Computed properties of CoCuAl (Pm)

The starting structure is that of Al2Cu (I4/mcm), with 1/2 of the Al replaced by Co in one ordered arrangement.

Structure relaxed by PBE in the program VASP. Relaxed separately: the machine-learned potential SevenNet-l3i5.

Computing times, on virtual CPUs of a shared server
Method | k-points | One run
PBE (VASP) | 7×7×5 | 4.7 min on 16 CPUs
SevenNet-l3i5 | n/a | under 1 s on 1 CPU
One run is the wall time to compute the 12-atom cell from scratch, at fixed geometry with those k-points, plus any analysis of its bands, orbitals and charges, which differs between methods.

A machine-learned potential finds that this structure, once disturbed, distorts and gains at least 71 meV per atom. The density of states is a broadened average over interpolated bands, and can be 20% or more from the value at the Fermi level itself. Bulk CoCuAl was computed with parallel spins. At its relaxed geometry under PBE, one antiparallel start ends about 20 meV per magnetic atom higher, and no other order was tried.

The crystal is monoclinic (Pm). Its primitive cell in extended XYZ format, in Å:
12
Lattice="4.7419 0 -0.389 0 4.9043 0 -0.3924 0 6.4143" pbc="T T T"
Al 4.511 0 2.142
Al 2.507 2.452 0.484
Al 0.565 2.452 4.561
Al 3.388 0 4.566
Co 1.035 0 4.76
Co 4.255 2.452 2.07
Co 2.951 2.452 4.699
Co 2.683 0 0.41
Cu 0.283 1.227 0.368
Cu 0.283 3.677 0.368
Cu 2.014 3.673 2.655
Cu 2.014 1.231 2.655

At 0 K, SevenNet-l3i5 finds it unstable, with imaginary vibration at the zone centre (down to 100i cm⁻¹).

Method | Formation energy (eV/atom) | Spin moment per atom (μB) | Volume per atom (Å³) | Density of states within 0.4 eV of E_F (states/eV per atom)
PBE | −0.105 | 0.20 | 12.37 | 0.83
SevenNet-l3i5 | −0.200 | n/a | 12.11 | n/a

It has no band gap in PBE, and the states at the Fermi level are mainly Co d. The force field EAM disagrees on the volume per atom, giving 13.54 Å³. Local-orbital LDA in the program CP2K has no result, as it didn't converge within the allowed steps.